Relaxed structures: Ba3SiO5

In Ba3SiO5, every Ba atom was replaced by Ca or Sr. Each began in the structure of Ba3SiO5, and the atoms and the lattice relaxed within its symmetry.

Ba3SiO5 (P-43m), relaxed in PBEsol (VASP):
{"group": "P-43m", "cell": {"a": 5.447}, "sites": [["Ba", "3c", 0, 0.5, 0.5], ["O", "1b", 0.5, 0.5, 0.5], ["O", "4e", 0.1754, 0.1754, 0.1754], ["Si", "1a", 0, 0, 0]]}

Ca3SiO5 (P-43m), relaxed in PBEsol (VASP):
{"group": "P-43m", "cell": {"a": 4.953}, "sites": [["Ca", "3c", 0, 0.5, 0.5], ["O", "1b", 0.5, 0.5, 0.5], ["O", "4e", 0.1908, 0.1908, 0.1908], ["Si", "1a", 0, 0, 0]]}

Ca3SiO5 (P-43m), relaxed in r2SCAN (VASP):
{"group": "P-43m", "cell": {"a": 4.976}, "sites": [["Ca", "3c", 0, 0.5, 0.5], ["O", "1b", 0.5, 0.5, 0.5], ["O", "4e", 0.1889, 0.1889, 0.1889], ["Si", "1a", 0, 0, 0]]}

Sr3SiO5 (P-43m), relaxed in PBEsol (VASP):
{"group": "P-43m", "cell": {"a": 5.201}, "sites": [["O", "1b", 0.5, 0.5, 0.5], ["O", "4e", 0.1828, 0.1828, 0.1828], ["Si", "1a", 0, 0, 0], ["Sr", "3c", 0, 0.5, 0.5]]}

Sr3SiO5 (P-43m), relaxed in r2SCAN (VASP):
{"group": "P-43m", "cell": {"a": 5.226}, "sites": [["O", "1b", 0.5, 0.5, 0.5], ["O", "4e", 0.1809, 0.1809, 0.1809], ["Si", "1a", 0, 0, 0], ["Sr", "3c", 0, 0.5, 0.5]]}

Sr3SiO5 (P-43m), held on the lattice of Ba3SiO5, relaxed in HSE06 (VASP):
{"group": "P-43m", "cell": {"a": 5.482}, "sites": [["O", "1b", 0.5, 0.5, 0.5], ["O", "4e", 0.1751, 0.1751, 0.1751], ["Si", "1a", 0, 0, 0], ["Sr", "3c", 0, 0.5, 0.5]]}

Sr3SiO5 (P-43m), held on the lattice of Ba3SiO5, relaxed in PBEsol (VASP):
{"group": "P-43m", "cell": {"a": 5.447}, "sites": [["O", "1b", 0.5, 0.5, 0.5], ["O", "4e", 0.1775, 0.1775, 0.1775], ["Si", "1a", 0, 0, 0], ["Sr", "3c", 0, 0.5, 0.5]]}

Sr3SiO5 (P-43m), held on the lattice of Ba3SiO5, relaxed in r2SCAN (VASP):
{"group": "P-43m", "cell": {"a": 5.488}, "sites": [["O", "1b", 0.5, 0.5, 0.5], ["O", "4e", 0.1754, 0.1754, 0.1754], ["Si", "1a", 0, 0, 0], ["Sr", "3c", 0, 0.5, 0.5]]}
